Monoclinic HfTaSe4 from first principles

The starting structure is that of HfSe2 (P-3m1), with half of the Hf replaced by Ta in one ordered arrangement.

Method
PBE+D3(BJ): plane-wave DFT (VASP), gave the structure

Computing times, on virtual CPUs of a shared server
Method | k-points | One run
PBE+D3(BJ) (VASP) | 6×11×6 | 3.6 min on 2 CPUs
One run is the wall time to compute the 6-atom cell from scratch, at fixed geometry with those k-points, plus any analysis of its bands, orbitals and charges, which differs between methods.

The density of states is a broadened average over interpolated bands, and can be 20% or more from the value at the Fermi level itself.

Structure
The crystal is monoclinic (P2/m). Its primitive cell in JSON:
{"lattice_angstrom": [[6.0894, 0.0, -0.0049], [0.0, 3.5617, 0.0], [-0.005, 0.0, 6.192]], "species": ["Se", "Se", "Se", "Se", "Hf", "Ta"], "fractional": [[0.2693, 0.5, 0.827], [0.7331, 0.0, 0.6608], [0.2669, 0.0, 0.3392], [0.7307, 0.5, 0.173], [0.0, 0.0, 0.0], [0.0, 0.5, 0.5]]}

Properties
Property | PBE+D3(BJ)
Formation energy (eV/atom) | −1.039
Volume per atom (Å³) | 22.38
Density of states at E_F (states/eV per atom) | 0.34

It has no band gap in PBE+D3(BJ), and the states at the Fermi level are mainly Ta d and Se p.

Stability
At 0 K, local-orbital LDA in the program SIESTA finds no imaginary vibration at the zone centre.